Relaxed structures: CsSrCO3F

Biaxial strain was applied to CsSrCO3F in the (11-20) plane. Positive strain is tensile. Indices refer to the conventional cell of the ordered crystal (P-6m2). The atoms and the rest of the lattice relaxed, so that the only stress is the imposed one.

CsSrCO3F (P-6m2), relaxed in r2SCAN (our DFT code):
{"group": "P-6m2", "cell": {"a": 5.364, "c": 4.944}, "sites": [["C", "1f", "2/3", "1/3", 0.5], ["Cs", "1a", 0, 0, 0], ["F", "1c", "1/3", "2/3", 0], ["O", "3k", 0.3893, 0.1947, 0.5], ["Sr", "1d", "1/3", "2/3", 0.5]]}

CsSrCO3F (P-6m2), relaxed in PBEsol+D3(BJ) (GPAW):
{"group": "P-6m2", "cell": {"a": 5.287, "c": 4.849}, "sites": [["C", "1f", "2/3", "1/3", 0.5], ["Cs", "1a", 0, 0, 0], ["F", "1c", "1/3", "2/3", 0], ["O", "3k", 0.3844, 0.1922, 0.5], ["Sr", "1d", "1/3", "2/3", 0.5]]}

CsSrCO3F (P-6m2), relaxed in r2SCAN+D3(BJ)-ATM (our DFT code):
{"group": "P-6m2", "cell": {"a": 5.348, "c": 4.927}, "sites": [["C", "1f", "2/3", "1/3", 0.5], ["Cs", "1a", 0, 0, 0], ["F", "1c", "1/3", "2/3", 0], ["O", "3k", 0.3886, 0.1943, 0.5], ["Sr", "1d", "1/3", "2/3", 0.5]]}

CsSrCO3F (P-6m2), -0.75% biaxial strain in the (11-20) plane, relaxed in r2SCAN (our DFT code):
{"group": "Amm2", "cell": {"a": 4.907, "b": 5.394, "c": 9.221}, "sites": [["C", "2b", 0.5, 0, 0.667], ["Cs", "2a", 0, 0, 0.9994], ["F", "2a", 0, 0, 0.3333], ["O", "2b", 0.5, 0, 0.8065], ["O", "4e", 0.5, 0.2068, 0.597], ["Sr", "2b", 0.5, 0, 0.3331]]}

CsSrCO3F (P-6m2), -0.75% biaxial strain in the (11-20) plane, relaxed in PBEsol (our DFT code):
{"group": "Amm2", "cell": {"a": 4.857, "b": 5.367, "c": 9.174}, "sites": [["C", "2b", 0.5, 0, 0.667], ["Cs", "2a", 0, 0, 0.9994], ["F", "2a", 0, 0, 0.3332], ["O", "2b", 0.5, 0, 0.8077], ["O", "4e", 0.5, 0.2085, 0.5965], ["Sr", "2b", 0.5, 0, 0.3332]]}

CsSrCO3F (P-6m2), -0.75% biaxial strain in the (11-20) plane, relaxed in PBEsol+D3(BJ) (GPAW):
{"group": "Amm2", "cell": {"a": 4.813, "b": 5.316, "c": 9.088}, "sites": [["C", "2b", 0.5, 0, 0.6669], ["Cs", "2a", 0, 0, 0.9995], ["F", "2a", 0, 0, 0.3334], ["O", "2b", 0.5, 0, 0.8089], ["O", "4e", 0.5, 0.2105, 0.5958], ["Sr", "2b", 0.5, 0, 0.333]]}

CsSrCO3F (P-6m2), -0.75% biaxial strain in the (11-20) plane, relaxed in r2SCAN+D3(BJ)-ATM (our DFT code):
{"group": "Amm2", "cell": {"a": 4.89, "b": 5.378, "c": 9.193}, "sites": [["C", "2b", 0.5, 0, 0.667], ["Cs", "2a", 0, 0, 0.9994], ["F", "2a", 0, 0, 0.3334], ["O", "2b", 0.5, 0, 0.8068], ["O", "4e", 0.5, 0.2074, 0.5969], ["Sr", "2b", 0.5, 0, 0.333]]}

CsSrCO3F (P-6m2), +0.75% biaxial strain in the (11-20) plane, relaxed in r2SCAN (our DFT code):
{"group": "Amm2", "cell": {"a": 4.981, "b": 5.335, "c": 9.36}, "sites": [["C", "2b", 0.5, 0, 0.3337], ["Cs", "2a", 0, 0, 0.9993], ["F", "2a", 0, 0, 0.6666], ["O", "2b", 0.5, 0, 0.1958], ["O", "4e", 0.5, 0.2091, 0.4024], ["Sr", "2b", 0.5, 0, 0.6665]]}

CsSrCO3F (P-6m2), +0.75% biaxial strain in the (11-20) plane, relaxed in PBEsol (our DFT code):
{"group": "Amm2", "cell": {"a": 4.931, "b": 5.308, "c": 9.312}, "sites": [["C", "2b", 0.5, 0, 0.3337], ["Cs", "2a", 0, 0, 0.9993], ["F", "2a", 0, 0, 0.6664], ["O", "2b", 0.5, 0, 0.1947], ["O", "4e", 0.5, 0.2109, 0.403], ["Sr", "2b", 0.5, 0, 0.6666]]}

CsSrCO3F (P-6m2), +0.75% biaxial strain in the (11-20) plane, relaxed in PBEsol+D3(BJ) (GPAW):
{"group": "Amm2", "cell": {"a": 4.885, "b": 5.259, "c": 9.226}, "sites": [["C", "2b", 0.5, 0, 0.3336], ["Cs", "2a", 0, 0, 0.9994], ["F", "2a", 0, 0, 0.6666], ["O", "2b", 0.5, 0, 0.1934], ["O", "4e", 0.5, 0.2128, 0.4036], ["Sr", "2b", 0.5, 0, 0.6664]]}

CsSrCO3F (P-6m2), +0.75% biaxial strain in the (11-20) plane, relaxed in r2SCAN+D3(BJ)-ATM (our DFT code):
{"group": "Amm2", "cell": {"a": 4.964, "b": 5.319, "c": 9.332}, "sites": [["C", "2b", 0.5, 0, 0.3337], ["Cs", "2a", 0, 0, 0.9993], ["F", "2a", 0, 0, 0.6666], ["O", "2b", 0.5, 0, 0.1955], ["O", "4e", 0.5, 0.2097, 0.4026], ["Sr", "2b", 0.5, 0, 0.6665]]}

CsSrCO3F (P-6m2), +1.5% biaxial strain in the (11-20) plane, relaxed in r2SCAN (our DFT code):
{"group": "Amm2", "cell": {"a": 5.018, "b": 5.308, "c": 9.43}, "sites": [["C", "2b", 0.5, 0, 0.334], ["Cs", "2a", 0, 0, 0.9985], ["F", "2a", 0, 0, 0.6663], ["O", "2b", 0.5, 0, 0.197], ["O", "4e", 0.5, 0.2102, 0.4022], ["Sr", "2b", 0.5, 0, 0.6664]]}

CsSrCO3F (P-6m2), +1.5% biaxial strain in the (11-20) plane, relaxed in PBEsol (our DFT code):
{"group": "Amm2", "cell": {"a": 4.967, "b": 5.28, "c": 9.382}, "sites": [["C", "2b", 0.5, 0, 0.334], ["Cs", "2a", 0, 0, 0.9986], ["F", "2a", 0, 0, 0.666], ["O", "2b", 0.5, 0, 0.196], ["O", "4e", 0.5, 0.212, 0.4028], ["Sr", "2b", 0.5, 0, 0.6665]]}

CsSrCO3F (P-6m2), +1.5% biaxial strain in the (11-20) plane, relaxed in PBEsol+D3(BJ) (GPAW):
{"group": "Amm2", "cell": {"a": 4.922, "b": 5.233, "c": 9.294}, "sites": [["C", "2b", 0.5, 0, 0.334], ["Cs", "2a", 0, 0, 0.9987], ["F", "2a", 0, 0, 0.6664], ["O", "2b", 0.5, 0, 0.1946], ["O", "4e", 0.5, 0.2139, 0.4034], ["Sr", "2b", 0.5, 0, 0.6662]]}

CsSrCO3F (P-6m2), +1.5% biaxial strain in the (11-20) plane, relaxed in r2SCAN+D3(BJ)-ATM (our DFT code):
{"group": "Amm2", "cell": {"a": 5.001, "b": 5.292, "c": 9.402}, "sites": [["C", "2b", 0.5, 0, 0.334], ["Cs", "2a", 0, 0, 0.9986], ["F", "2a", 0, 0, 0.6664], ["O", "2b", 0.5, 0, 0.1967], ["O", "4e", 0.5, 0.2108, 0.4024], ["Sr", "2b", 0.5, 0, 0.6663]]}

CsSrCO3F (P-6m2), +1.5% biaxial strain in the (11-20) plane, other dimensions held, relaxed in r2SCAN (our DFT code):
{"group": "Amm2", "cell": {"a": 5.018, "b": 5.364, "c": 9.43}, "sites": [["C", "2b", 0.5, 0, 0.3337], ["Cs", "2a", 0, 0, 0.9991], ["F", "2a", 0, 0, 0.6664], ["O", "2b", 0.5, 0, 0.1968], ["O", "4e", 0.5, 0.2082, 0.402], ["Sr", "2b", 0.5, 0, 0.6666]]}

CsSrCO3F (P-6m2), +1.5% biaxial strain in the (11-20) plane, other dimensions held, relaxed in PBEsol (our DFT code):
{"group": "Amm2", "cell": {"a": 4.967, "b": 5.336, "c": 9.382}, "sites": [["C", "2b", 0.5, 0, 0.3337], ["Cs", "2a", 0, 0, 0.9992], ["F", "2a", 0, 0, 0.6662], ["O", "2b", 0.5, 0, 0.1957], ["O", "4e", 0.5, 0.2099, 0.4026], ["Sr", "2b", 0.5, 0, 0.6667]]}

CsSrCO3F (P-6m2), +1.5% biaxial strain in the (11-20) plane, other dimensions held, relaxed in PBEsol+D3(BJ) (GPAW):
{"group": "Amm2", "cell": {"a": 4.922, "b": 5.287, "c": 9.294}, "sites": [["C", "2b", 0.5, 0, 0.3337], ["Cs", "2a", 0, 0, 0.9993], ["F", "2a", 0, 0, 0.6664], ["O", "2b", 0.5, 0, 0.1944], ["O", "4e", 0.5, 0.2118, 0.4032], ["Sr", "2b", 0.5, 0, 0.6665]]}

CsSrCO3F (P-6m2), +1.5% biaxial strain in the (11-20) plane, other dimensions held, relaxed in r2SCAN+D3(BJ)-ATM (our DFT code):
{"group": "Amm2", "cell": {"a": 5.001, "b": 5.348, "c": 9.402}, "sites": [["C", "2b", 0.5, 0, 0.3337], ["Cs", "2a", 0, 0, 0.9992], ["F", "2a", 0, 0, 0.6665], ["O", "2b", 0.5, 0, 0.1964], ["O", "4e", 0.5, 0.2087, 0.4022], ["Sr", "2b", 0.5, 0, 0.6665]]}
